Crystal record: Dy3Ir2Ni3 (P63/mmc)

The starting structure is that of Ba3Ga2Al3 (P63/mmc), with Ba replaced by Dy, Al replaced by Ni, and Ga replaced by Ir.

VASP relaxed the atoms and the lattice in PBE, with PBE PAW potentials (Ni_pv, Dy_3, Ir), a 520 eV cutoff, Gaussian smearing of 0.1 eV and 6×6×2 k-points along the computed cell's own vectors. The spins are collinear and spin–orbit coupling is left out, so no moment has an orbital part. An atom's moment is the part within a sphere round it, so the atoms' moments needn't add up to the cell's.

Computing times, on virtual CPUs of a shared Intel Xeon server
Method | k-points | Work | Runs | Total CPU time
PBE (VASP) | 6×6×2 | 1 cell of 16 atoms, relaxed | 4 | 2.7 h
A total includes any relaxation, mostly from another method's geometry, and further runs for band edges, spin states, other properties or references, whose cells and meshes can differ.

The 4f electrons of Dy are frozen in the core, as in Dy³⁺, so no computed moment includes theirs. By Hund's rules the free ion has 10 μB, from spin and orbit together, and a crystal's field can lower that. The PBE formation energy is against the pure elements, each relaxed by the same method, and has no fitted corrections. In a test on known compounds, such values lay typically 0.05 eV per atom from measured enthalpies, and over 0.18 in one case of ten. It doesn't show whether the crystal is stable against other compounds.

Net spin moment of the 16-atom cell, without the 4f electrons of Dy: PBE gives 0.00 μB
Formation energy: PBE gives −0.545 eV/atom
Volume: PBE gives 17.55 Å³ per atom

In PBE the state given has no atom with a moment of 0.1 μB or more, and no gap or one of under 0.1 eV. Its spins started with sizes of 1.5 μB on Ni. The crystal was first relaxed from a start with parallel spins, and two other patterns of signs were then tried at that geometry. Both ended with much the same moments as the first. An order that wasn't tried may lie lower. The relaxation kept the symmetry of the atoms and their starting spins. Any distortions of under 0.02 Å were then averaged out.

The crystal is hexagonal, P63/mmc (No. 194), with a = 4.958 Å, c = 13.192 Å. These and the sites are of the conventional cell, and the computed one has 16 atoms.

Element | Site | Position | Spin moment in PBE, without the 4f electrons of Dy (μB)
Ni | 6h | 0.1657, 0.3313, 1/4 | 0.00
Dy | 4f | 2/3, 1/3, 0.1321 | 0.00
Dy | 2a | 0, 0, 0 | 0.00
Ir | 4f | 1/3, 2/3, 0.0820 | 0.00